Relaxed structures: Y2InGaO6

Hydrostatic pressure was applied to Y2InGaO6. The atoms and the lattice relaxed at each pressure.

Y2InGaO6 (P-6m2), at 4 GPa, relaxed in PBEsol (Quantum ESPRESSO):
{"group": "P-6m2", "cell": {"a": 3.559, "c": 11.703}, "sites": [["Ga", "1a", 0, 0, 0], ["In", "1d", "1/3", "2/3", 0.5], ["O", "1e", "2/3", "1/3", 0], ["O", "1f", "2/3", "1/3", 0.5], ["O", "2g", 0, 0, 0.158], ["O", "2h", "1/3", "2/3", 0.3208], ["Y", "2i", "2/3", "1/3", 0.2375]]}

Y2InGaO6 (P-6m2), at 8 GPa, relaxed in PBEsol (Quantum ESPRESSO):
{"group": "P-6m2", "cell": {"a": 3.536, "c": 11.608}, "sites": [["Ga", "1a", 0, 0, 0], ["In", "1d", "1/3", "2/3", 0.5], ["O", "1e", "2/3", "1/3", 0], ["O", "1f", "2/3", "1/3", 0.5], ["O", "2g", 0, 0, 0.1584], ["O", "2h", "1/3", "2/3", 0.3208], ["Y", "2i", "2/3", "1/3", 0.2378]]}

Y2InGaO6 (P-6m2), at 12 GPa, relaxed in PBEsol (Quantum ESPRESSO):
{"group": "P-6m2", "cell": {"a": 3.515, "c": 11.521}, "sites": [["Ga", "1a", 0, 0, 0], ["In", "1d", "1/3", "2/3", 0.5], ["O", "1e", "2/3", "1/3", 0], ["O", "1f", "2/3", "1/3", 0.5], ["O", "2g", 0, 0, 0.1587], ["O", "2h", "1/3", "2/3", 0.3208], ["Y", "2i", "2/3", "1/3", 0.238]]}

Y2InGaO6 (P-6m2), at 16 GPa, relaxed in PBEsol (Quantum ESPRESSO):
{"group": "P-6m2", "cell": {"a": 3.495, "c": 11.438}, "sites": [["Ga", "1a", 0, 0, 0], ["In", "1d", "1/3", "2/3", 0.5], ["O", "1e", "2/3", "1/3", 0], ["O", "1f", "2/3", "1/3", 0.5], ["O", "2g", 0, 0, 0.1591], ["O", "2h", "1/3", "2/3", 0.3207], ["Y", "2i", "2/3", "1/3", 0.2382]]}
